Crystal record: HfCdGa2 (P4/mmm)

HfCdGa2 was derived from HfZnGa2 (P4/mmm) by replacing Zn by Cd.

How was it computed?
Structure relaxed by PBEsol in the program GPAW. Also run on that structure: the hybrid HSEsol (VASP). Relaxed separately: the machine-learned potential MACE-MPA-0 and r2SCAN (VASP).

Computing times, on virtual CPUs of a shared Intel Xeon server
Method | k-points | One run
PBEsol (GPAW) | 10×10×10 | 83 s on 2 CPUs
r2SCAN (VASP) | 10×10×10 | not given
MS-PBEl (VASP) | 10×10×10 | not given
HSEsol (VASP) | 8×8×8 | not given
MACE-MPA-0 | n/a | under 1 s on 1 CPU
One run is the wall time to compute the 4-atom cell from scratch, at fixed geometry with those k-points, plus any analysis of its bands, orbitals and charges, which differs between methods. HSEsol (VASP) takes its exact exchange from every second k-point along each axis.

The Fermi velocity is from interpolated bands, which at times puts it 10 to 20% too low. HSEsol tends to make a metal's bands too wide and its moments too large, so a GGA is often nearer to measurement. HSEsol is HSE06's screened hybrid on PBEsol in place of PBE. The density of states is a broadened average over interpolated bands, and can be 20% or more from the value at the Fermi level itself.

Where are the atoms?
The crystal is tetragonal, P4/mmm (No. 123), with a = 4.207 Å, c = 3.981 Å. Its sites are Cd 1c (1/2, 1/2, 0); Ga 2e (0, 1/2, 1/2); Hf 1a (0, 0, 0).

What is known of its stability?
At 0 K, PBEsol in the program VASP finds no imaginary vibration at the zone centre.

What does the calculation predict?
Property | PBEsol | HSEsol | MACE-MPA-0 | r2SCAN
Formation energy (eV/atom) | −0.325 | n/a | −0.269 | −0.277
Volume per atom (Å³) | 17.62 | n/a | 18.29 | 17.89
Bulk modulus (GPa) | 109 | n/a | 95 | 107
Density of states at E_F (states/eV per atom) | 0.32 | 0.27 | n/a | 0.31
Shear modulus (GPa) | 52 | n/a | 45 | 51
Debye temperature from elasticity (K) | 290 | n/a | 270 | 287
Highest phonon at Γ (cm⁻¹) | n/a | n/a | 166 | 194
Mean Fermi velocity (10⁵ m/s) | 7.7 | 9.2 | n/a | 7.9

It has no band gap in PBEsol. It has none in HSEsol either.